Trigonal SnPt2S2Se4 from first principles

This crystal was built from TiPt2S2Se4 (P-3m1; itself made from PtSe2 by substitution) by replacing Ti by Sn.

Method
Structure relaxed by r2SCAN+D3(BJ) in the program VASP. Also run on that structure: the hybrid HSE06+D3(BJ) (VASP) and TPSS (VASP). Relaxed separately: rev-vdW-DF2 (VASP).

Computing times, on virtual CPUs of a shared Intel Xeon server
Method | k-points | One run
r2SCAN+D3(BJ) (VASP) | 10×10×2 | not given
r2SCAN+D3(BJ) (GPAW) | 10×10×2 | 8 min on 8 CPUs
rev-vdW-DF2 (VASP) | 10×10×2 | not given
TPSS (VASP) | 10×10×2 | not given
MS0 (VASP) | 10×10×2 | not given
HSE06+D3(BJ) (VASP) | 5×5×1 | not given
N12-SX (VASP) | 5×5×1 | not given
One run is the wall time to compute the 9-atom cell from scratch, at fixed geometry with those k-points, plus any analysis of its bands, orbitals and charges, which differs between methods.

Spin-orbit coupling is left out of the properties listed below, though the crystal holds Pt. The formation energy's elemental references include the S8 molecule. The density of states is a broadened average over interpolated bands, and can be 20% or more from the value at the Fermi level itself. A review of the runs doubts the band gap from r2SCAN+D3(BJ) (VASP) and MS0 (VASP), as the smearing may have much effect on the result.

Properties
Property | r2SCAN+D3(BJ) | HSE06+D3(BJ) | rev-vdW-DF2 | TPSS
Band gap (eV) | 0.04 | 0.30 | 0.00 | 0.00
Formation energy (eV/atom) | −0.486 | n/a | −0.418 | n/a
Volume per atom (Å³) | 22.00 | n/a | 21.61 | n/a
Density of states at E_F (states/eV per atom) | n/a | n/a | 0.15 | 0.11

Structure
data_SnPt2S2Se4
_symmetry_space_group_name_H-M 'P-3m1'
_symmetry_Int_Tables_number 164
_cell_length_a 3.703
_cell_length_b 3.703
_cell_length_c 16.675
_cell_angle_alpha 90
_cell_angle_beta 90
_cell_angle_gamma 120
loop_
_atom_site_label
_atom_site_fract_x
_atom_site_fract_y
_atom_site_fract_z
S1 0.3333 0.6667 0.087
Sn1 0 0 0
Se1 0.6667 0.3333 0.2623
Se2 0.3333 0.6667 0.4195
Pt1 0 0 0.3413